Orthorhombic HfNb3Si8 from first principles

This crystal was modelled from HfTi3Si8 (C222; itself made from TiSi2 by substitution) by replacing Ti by Nb.

How was it computed?
Structure relaxed by PBE in the program VASP. Relaxed separately: the machine-learned potential PET-MAD-S 1.6.

Computing times, on virtual CPUs of a shared server
Method | k-points | One run
PBE (VASP) | 8×8×4 | 3.7 min on 2 CPUs
LAK (VASP) | 8×8×4 | 7.2 min on 4 CPUs
PET-MAD-S 1.6 | n/a | under 1 s on 1 CPU
One run is the wall time to compute the 12-atom cell from scratch, at fixed geometry with those k-points, plus any analysis of its bands, orbitals and charges, which differs between methods.

The density of states is a broadened average over interpolated bands, and can be 20% or more from the value at the Fermi level itself.

What does the calculation predict?
Property | Method and value
Formation energy (eV/atom) | PBE gives −0.527, PET-MAD-S 1.6 gives −0.518
Volume per atom (Å³) | PBE gives 15.08, PET-MAD-S 1.6 gives 14.85
Bulk modulus (GPa) | PET-MAD-S 1.6 gives 152
Density of states within 0.4 eV of E_F (states/eV per atom) | PBE gives 0.30

It has no band gap in PBE.

What is known of its stability?
At 0 K, PET-MAD-S 1.6 finds no imaginary vibration in a supercell of 48 atoms.

Where are the atoms?
{"space_group": "C222 (No. 21)", "abc_angstrom": [4.873, 8.755, 8.482], "angles": [90, 90, 90], "sites": [["Si", "4k", 0.25, 0.25, 0.5955], ["Si", "4k", 0.25, 0.75, 0.0972], ["Si", "4j", 0, 0.5, 0.1555], ["Si", "4i", 0, 0, 0.3487], ["Nb", "4k", 0.25, 0.25, 0.2507], ["Nb", "2c", 0, 0.5, 0.5], ["Hf", "2a", 0, 0, 0]]}